Tetragonal ScPt2 from first principles

This crystal was modelled from HfPt2 (I4/mmm) by replacing Hf by Sc.

Method
We optimised the atoms and lattice with plane-wave r2SCAN in our DFT code, keeping the symmetry. For comparison we relaxed it with PBEsol (our DFT code).

Computing times, on virtual CPUs of a shared AMD EPYC server
Method | k-points | One run
r2SCAN (our DFT code) | 11×11×11 | 25 s on 1 CPU
r2SCAN (VASP) | 11×11×11 | not given
PBEsol (our DFT code) | 11×11×11 | 21 s on 1 CPU
MS-B86bl (VASP) | 11×11×11 | not given
r2SCAN+D3(BJ)+SOC (our DFT code) | 11×11×11 | 31 s on 1 CPU
HISS (our DFT code) | 9×9×9 | 27 s on 4 CPUs
HSE06 (our DFT code) | 9×9×9 | 24 s on 4 CPUs
One run is the wall time to compute the 3-atom cell from scratch, at fixed geometry with those k-points, plus any analysis of its bands, orbitals and charges, which differs between methods.

A machine-learned potential finds that this structure, once disturbed, distorts and gains at least 83 meV per atom. The plasma energy is the unscreened one, from the bands' slopes on the Fermi surface, which was sampled on a fine grid of its own, and not on the k-mesh. It is not the plasmon's energy, which is shifted by transitions between bands. Among metals that have been measured, Drude fits to optical data mostly come within 10% of such values for simple and noble metals. They are up to about 40% lower for transition metals and their compounds, and lower still for strongly correlated ones. The mean over directions is a root mean square. Spin-orbit coupling can matter with Pt: in tests on metals with 5d elements, it lowered the plasma energy by 5% typically and 17% at most. The product ρλ of resistivity and mean free path follows from the Fermi surface alone, which was sampled on a fine grid of its own, and not on the k-mesh. It assumes one mean free path λ for all electrons, and gives neither ρ nor λ by itself. The smaller it is, the less resistivity a thin film's or wire's surfaces add. As a guide to real films it is rough: among metals that have been measured, fits to resistivity against thickness match it for some, and are larger for most, at times tenfold. The mean over directions is a harmonic one, and can be far from the value in any one direction: here the values in the basal plane and along c differ by a factor of up to 2.0. Spin-orbit coupling can matter with Pt: in tests on W and Pt, it raised ρλ by 10 to 25%.

Structure
The crystal is tetragonal (I4/mmm). Its primitive cell in fractional coordinates:
a, b, c = 3.35, 3.35, 5.108 Å; α, β, γ = 109.15°, 109.15°, 90°
Sc 0 0 0
Pt 0.6586 0.6586 0.3172
Pt 0.3414 0.3414 0.6828

Properties
Method | Formation energy (eV/atom) | Volume per atom (Å³) | Drude plasma energy (mean over directions), in eV | Resistivity times mean free path, ρλ (mean over directions), in 10⁻¹⁶ Ω m²
r2SCAN | −0.978 | 16.93 | 4.28 | 12.5
PBEsol | −0.871 | 16.53 | 4.21 | 12.0

It has no band gap in r2SCAN. It has none in HISS or HSE06 either. BLYP in the program VASP disagrees on the volume per atom, giving 18.33 Å³.

Stability
At 0 K, PBEsol finds it unstable against strain.